Relaxed structures: KInO2

In KInO2, every In atom was replaced by Al or Tl. Each began in the structure of KInO2, and the atoms and the lattice relaxed within its symmetry.

KInO2 (P-3m1), relaxed in PBEsol (Quantum ESPRESSO):
{"group": "P-3m1", "cell": {"a": 3.268, "c": 6.273}, "sites": [["In", "1b", 0, 0, 0.5], ["K", "1a", 0, 0, 0], ["O", "2d", "1/3", "2/3", 0.3137]]}

KInO2 (P-3m1), relaxed in MS2 (VASP):
{"group": "P-3m1", "cell": {"a": 3.279, "c": 6.329}, "sites": [["In", "1b", 0, 0, 0.5], ["K", "1a", 0, 0, 0], ["O", "2d", "1/3", "2/3", 0.3147]]}

KInO2 (P-3m1), relaxed in LDA (SIESTA):
{"group": "P-3m1", "cell": {"a": 3.245, "c": 6.198}, "sites": [["In", "1b", 0, 0, 0.5], ["K", "1a", 0, 0, 0], ["O", "2d", "1/3", "2/3", 0.3107]]}

KAlO2 (P-3m1), relaxed in MS2 (VASP):
{"group": "P-3m1", "cell": {"a": 2.922, "c": 6.093}, "sites": [["Al", "1b", 0, 0, 0.5], ["K", "1a", 0, 0, 0], ["O", "2d", "1/3", "2/3", 0.3368]]}

KAlO2 (P-3m1), relaxed in LDA (SIESTA):
{"group": "P-3m1", "cell": {"a": 2.894, "c": 5.983}, "sites": [["Al", "1b", 0, 0, 0.5], ["K", "1a", 0, 0, 0], ["O", "2d", "1/3", "2/3", 0.3339]]}

KTlO2 (P-3m1), relaxed in MS2 (VASP):
{"group": "P-3m1", "cell": {"a": 3.406, "c": 6.396}, "sites": [["K", "1a", 0, 0, 0], ["O", "2d", "1/3", "2/3", 0.305], ["Tl", "1b", 0, 0, 0.5]]}

KTlO2 (P-3m1), relaxed in LDA (SIESTA):
{"group": "P-3m1", "cell": {"a": 3.368, "c": 6.259}, "sites": [["K", "1a", 0, 0, 0], ["O", "2d", "1/3", "2/3", 0.3004], ["Tl", "1b", 0, 0, 0.5]]}

KTlO2 (P-3m1), held on the lattice of KInO2, relaxed in PBEsol (Quantum ESPRESSO):
{"group": "P-3m1", "cell": {"a": 3.268, "c": 6.273}, "sites": [["K", "1a", 0, 0, 0], ["O", "2d", "1/3", "2/3", 0.2964], ["Tl", "1b", 0, 0, 0.5]]}

KTlO2 (P-3m1), held on the lattice of KInO2, relaxed in MS2 (VASP):
{"group": "P-3m1", "cell": {"a": 3.279, "c": 6.329}, "sites": [["K", "1a", 0, 0, 0], ["O", "2d", "1/3", "2/3", 0.2979], ["Tl", "1b", 0, 0, 0.5]]}

KTlO2 (P-3m1), held on the lattice of KInO2, relaxed in LDA (SIESTA):
{"group": "P-3m1", "cell": {"a": 3.245, "c": 6.197}, "sites": [["K", "1a", 0, 0, 0], ["O", "2d", "1/3", "2/3", 0.2934], ["Tl", "1b", 0, 0, 0.5]]}
